Crystal record: Tb2GdNi9In6 (P-62m)

The starting structure is that of TbNi3Sn2 (P-62m), with the Tb on one of its sites replaced by Gd, and Sn replaced by In.

VASP relaxed the atoms and the lattice in PBE+U, with PBE PAW potentials (Ni_pv, In_d, Gd, Tb_3), a 520 eV cutoff, Gaussian smearing of 0.1 eV, U = 6 eV on Gd f and 3×3×6 k-points along the computed cell's own vectors. The spins are collinear and spin–orbit coupling is left out, so no moment has an orbital part. An atom's moment is the part within a sphere round it, so the atoms' moments needn't add up to the cell's.

Computing times, on virtual CPUs of a shared server
Method | k-points | Work | Runs | Total CPU time
PBE+U (VASP) | 3×3×6 | 1 cell of 18 atoms, relaxed | 3 | 8.8 h
A total includes any relaxation, mostly from another method's geometry, and further runs for band edges, spin states, other properties or references, whose cells and meshes can differ.

The 4f electrons of Tb are frozen in the core, as in Tb³⁺, so no computed moment includes theirs. By Hund's rules the free ion has 9 μB, from spin and orbit together, and a crystal's field can lower that. The PBE+U formation energy is against the pure elements, each relaxed by the same method, and has no fitted corrections. In a test on known compounds, such values lay typically 0.05 eV per atom from measured enthalpies, and over 0.18 in one case of ten. It doesn't show whether the crystal is stable against other compounds.

Property | Method and value
Net spin moment of the 18-atom cell, without the 4f electrons of Tb | PBE+U gives 7.47 μB
Formation energy | PBE+U gives −0.302 eV/atom
Volume | PBE+U gives 17.58 Å³ per atom

In PBE+U the state given has parallel spins, and no gap or one of under 0.1 eV. Its spins started with sizes of 1.5 μB on Ni and 7 μB on Gd. The crystal was first relaxed from a start with the spin of Gd opposed to those of the 3d metals, and one other pattern of signs was then tried at that geometry. That ended with much the same moments as the first. An order that wasn't tried may lie lower. The relaxation kept the symmetry of the atoms and their starting spins. Any distortions of under 0.02 Å were then averaged out.

The crystal is hexagonal (P-62m). Its 18-atom cell in JSON:
{"lattice_angstrom": [[9.2142, 0.0, 0.0], [-4.6071, 7.9798, 0.0], [0.0, 0.0, 4.3033]], "species": ["Ni", "Ni", "Ni", "Ni", "Ni", "Ni", "Ni", "Ni", "Ni", "In", "In", "In", "In", "In", "In", "Gd", "Tb", "Tb"], "fractional": [[0.171, 0.8126, 0.0], [0.1874, 0.3584, 0.0], [0.6416, 0.829, 0.0], [0.8126, 0.171, 0.0], [0.3584, 0.1874, 0.0], [0.829, 0.6416, 0.0], [0.308, 0.308, 0.5], [0.692, 0.0, 0.5], [0.0, 0.692, 0.5], [0.7349, 0.7349, 0.5], [0.2651, 0.0, 0.5], [0.0, 0.2651, 0.5], [0.5019, 0.5019, 0.0], [0.4981, 0.0, 0.0], [0.0, 0.4981, 0.0], [0.0, 0.0, 0.0], [0.3333, 0.6667, 0.5], [0.6667, 0.3333, 0.5]]}

Spin moments in μB, without the 4f electrons of Tb, in the same order of atoms:
PBE+U: 0.00 0.00 0.00 0.00 0.00 0.00 0.02 0.02 0.02 0.00 0.00 0.00 0.00 0.00 0.00 6.93 0.02 0.02